Pt2Co2Cu11Ni (I4/mmm)

This crystal was derived from MnCoNi6 (P4/mmm; itself made from Ni3Fe by substitution) by replacing Mn by Pt, then replacing 91.7% of the Ni by Cu in an ordered pattern.

How was it computed?
Structure relaxed by PBE in a DFT program. Relaxed separately: the machine-learned potential PET-OMat-S.

Computing times, on virtual CPUs of a shared Intel Xeon (Granite Rapids) server
Method | k-points | One run
PBE | 6×6×6 | 1.7 min on 8 CPUs
PET-OMat-S | n/a | under 1 s on 1 CPU
One run is the wall time to compute the 16-atom cell from scratch, at fixed geometry with those k-points, plus any analysis of its bands, orbitals and charges, which differs between methods.

The density of states is a broadened average over interpolated bands, and can be 20% or more from the value at the Fermi level itself. Bulk Pt2Co2Cu11Ni was computed with parallel spins. At its relaxed geometry under PBE, one antiparallel start ends about 55 meV per magnetic atom higher, and no other order was tried.

Where are the atoms?
The crystal is tetragonal, I4/mmm (No. 139), with a = 5.194 Å, c = 14.608 Å. Its sites are Pt 4d (0, 1/2, 1/4); Co 4c (0, 1/2, 0); Cu 4e (0, 0, 0.2491), 16m (0.251, 0.251, 0.1199), 2a (0, 0, 0); Ni 2b (0, 0, 1/2).

What does the calculation predict?
Property | Method and value
Formation energy (eV/atom) | PBE gives 0.025, PET-OMat-S gives 0.017
Spin moment per atom (μB) | PBE gives 0.24
Volume per atom (Å³) | PBE gives 12.31, PET-OMat-S gives 12.19
Bulk modulus (GPa) | PET-OMat-S gives 165
Density of states within 0.4 eV of E_F (states/eV per atom) | PBE gives 0.81

It has no band gap in PBE, and the states at the Fermi level are mainly Co d and Cu d.

What is known of its stability?
At 0 K, PET-OMat-S finds no imaginary vibration in a supercell of 64 atoms. In PBE it is unstable against its elements.